Relaxed structures: Sc5As4Te

In Sc5As4Te, every Sc atom was replaced by Y or Bi. Each began in the structure of Sc5As4Te, and the atoms and the lattice relaxed within its symmetry.

Sc5As4Te (Immm), relaxed in PBEsol (VASP):
{"group": "Immm", "cell": {"a": 3.876, "b": 5.51, "c": 19.456}, "sites": [["As", "4j", 0, 0.5, 0.204], ["As", "4j", 0, 0.5, 0.4005], ["Sc", "2a", 0, 0, 0], ["Sc", "4i", 0, 0, 0.1981], ["Sc", "4i", 0, 0, 0.3878], ["Te", "2d", 0, 0.5, 0]]}

Sc5As4Te (Immm), relaxed in BEEF-vdW (VASP):
{"group": "Immm", "cell": {"a": 3.937, "b": 5.599, "c": 19.777}, "sites": [["As", "4j", 0, 0.5, 0.204], ["As", "4j", 0, 0.5, 0.4004], ["Sc", "2a", 0, 0, 0], ["Sc", "4i", 0, 0, 0.1979], ["Sc", "4i", 0, 0, 0.3869], ["Te", "2d", 0, 0.5, 0]]}

Y5As4Te (Immm), relaxed in PBEsol (VASP):
{"group": "Immm", "cell": {"a": 4.101, "b": 5.827, "c": 20.621}, "sites": [["As", "4j", 0, 0.5, 0.2032], ["As", "4j", 0, 0.5, 0.4006], ["Te", "2d", 0, 0.5, 0], ["Y", "2a", 0, 0, 0], ["Y", "4i", 0, 0, 0.1986], ["Y", "4i", 0, 0, 0.3892]]}

Y5As4Te (Immm), relaxed in BEEF-vdW (VASP):
{"group": "Immm", "cell": {"a": 4.163, "b": 5.917, "c": 20.948}, "sites": [["As", "4j", 0, 0.5, 0.2033], ["As", "4j", 0, 0.5, 0.4006], ["Te", "2d", 0, 0.5, 0], ["Y", "2a", 0, 0, 0], ["Y", "4i", 0, 0, 0.1985], ["Y", "4i", 0, 0, 0.3884]]}

Bi5As4Te (Immm), unstable to distortion according to a learned potential, relaxed in PBEsol (VASP):
{"group": "Immm", "cell": {"a": 4.139, "b": 6.033, "c": 22.086}, "sites": [["As", "4j", 0, 0.5, 0.2038], ["As", "4j", 0, 0.5, 0.4001], ["Bi", "2a", 0, 0, 0], ["Bi", "4i", 0, 0, 0.1944], ["Bi", "4i", 0, 0, 0.3867], ["Te", "2d", 0, 0.5, 0]]}

Bi5As4Te (Immm), unstable to distortion according to a learned potential, relaxed in BEEF-vdW (VASP):
{"group": "Immm", "cell": {"a": 4.236, "b": 6.169, "c": 22.823}, "sites": [["As", "4j", 0, 0.5, 0.2021], ["As", "4j", 0, 0.5, 0.3991], ["Bi", "2a", 0, 0, 0], ["Bi", "4i", 0, 0, 0.1926], ["Bi", "4i", 0, 0, 0.3855], ["Te", "2d", 0, 0.5, 0]]}

Y5As4Te (Immm), held on the lattice of Sc5As4Te, relaxed in r2SCAN (VASP):
{"group": "Immm", "cell": {"a": 3.922, "b": 5.578, "c": 19.704}, "sites": [["As", "4j", 0, 0.5, 0.2034], ["As", "4j", 0, 0.5, 0.4009], ["Te", "2d", 0, 0.5, 0], ["Y", "2a", 0, 0, 0], ["Y", "4i", 0, 0, 0.1985], ["Y", "4i", 0, 0, 0.3904]]}

Y5As4Te (Immm), held on the lattice of Sc5As4Te, relaxed in PBEsol (VASP):
{"group": "Immm", "cell": {"a": 3.876, "b": 5.51, "c": 19.456}, "sites": [["As", "4j", 0, 0.5, 0.2036], ["As", "4j", 0, 0.5, 0.401], ["Te", "2d", 0, 0.5, 0], ["Y", "2a", 0, 0, 0], ["Y", "4i", 0, 0, 0.1984], ["Y", "4i", 0, 0, 0.3908]]}

Y5As4Te (Immm), held on the lattice of Sc5As4Te, relaxed in BEEF-vdW (VASP):
{"group": "Immm", "cell": {"a": 3.937, "b": 5.599, "c": 19.777}, "sites": [["As", "4j", 0, 0.5, 0.2037], ["As", "4j", 0, 0.5, 0.401], ["Te", "2d", 0, 0.5, 0], ["Y", "2a", 0, 0, 0], ["Y", "4i", 0, 0, 0.1983], ["Y", "4i", 0, 0, 0.3903]]}
